Relaxed structures: BeMgO2

Films of BeMgO2 with (11-20) faces were cut to different thicknesses. Each has the bulk's composition, and bare surfaces. The in-plane lattice was held at the bulk's, and all atoms relaxed.

The (11-20) surface of BeMgO2 (P3m1), 4.5 Å film, relaxed in PBE (VASP):
12
Lattice="4.8452 0 0 0 5.2505 0 0 0 16.0307" pbc="T T F"
O 4.016 0.908 6.403
Mg 0.004 4.446 6.454
O 1.927 4.46 6.683
Be 2.568 0.653 6.84
O 1.96 1.681 8.015
Mg 4.784 1.741 8.015
O 4.106 3.545 8.015
Be 2.474 3.602 8.015
Be 2.568 0.653 9.19
O 1.927 4.46 9.348
O 4.016 0.908 9.627
Mg 0.004 4.446 9.576

The (11-20) surface of BeMgO2 (P3m1), 6.1 Å film, relaxed in PBE (VASP):
16
Lattice="4.8452 0 0 0 5.2505 0 0 0 17.546" pbc="T T F"
O 4.024 0.869 6.336
Mg 0.032 4.437 6.409
O 1.912 4.526 6.716
Be 2.567 0.71 6.8
O 1.879 1.915 7.545
Be 2.554 3.331 7.502
Mg 4.8 1.704 7.914
O 4.083 3.51 7.927
O 4.083 0.885 9.619
Mg 4.8 4.329 9.632
Be 2.554 0.706 10.044
O 1.879 4.54 10.001
Be 2.567 3.336 10.746
O 1.912 1.901 10.83
Mg 0.032 1.811 11.137
O 4.024 3.494 11.21

The (11-20) surface of BeMgO2 (P3m1), 7.6 Å film, relaxed in PBE (VASP):
20
Lattice="4.8452 0 0 0 5.2505 0 0 0 19.0614" pbc="T T F"
O 3.962 0.888 6.37
Mg 4.825 4.45 6.422
O 1.857 4.492 6.842
Be 2.565 0.647 6.978
Mg 4.823 1.735 7.902
O 4.104 3.513 7.934
O 1.98 1.713 8.092
Be 2.488 3.563 8.074
O 4.134 0.897 9.531
Be 2.521 0.953 9.531
O 2.02 4.304 9.531
Mg 0.012 4.351 9.531
O 1.98 1.713 10.97
Be 2.488 3.563 10.987
O 4.104 3.513 11.127
Mg 4.823 1.735 11.16
Be 2.565 0.647 12.083
O 1.857 4.492 12.219
Mg 4.825 4.45 12.64
O 3.962 0.888 12.692

The (11-20) surface of BeMgO2 (P3m1), 9.1 Å film, relaxed in PBE (VASP):
24
Lattice="4.8452 0 0 0 5.2505 0 0 0 20.5767" pbc="T T F"
O 3.929 0.886 6.361
Mg 4.801 4.455 6.424
O 1.818 4.51 6.909
Be 2.548 0.659 7.015
Mg 4.821 1.735 7.877
O 4.085 3.505 7.925
O 1.973 1.745 8.11
Be 2.475 3.534 8.098
O 4.151 0.88 9.491
Mg 0.028 4.347 9.497
Be 2.544 0.926 9.6
O 2.028 4.32 9.601
O 2.028 1.695 10.976
Be 2.544 3.551 10.977
Mg 0.028 1.722 11.079
O 4.151 3.505 11.086
Be 2.475 0.909 12.479
O 1.973 4.37 12.467
O 4.085 0.88 12.652
Mg 4.821 4.36 12.7
Be 2.548 3.284 13.561
O 1.818 1.885 13.667
Mg 4.801 1.83 14.153
O 3.929 3.511 14.216
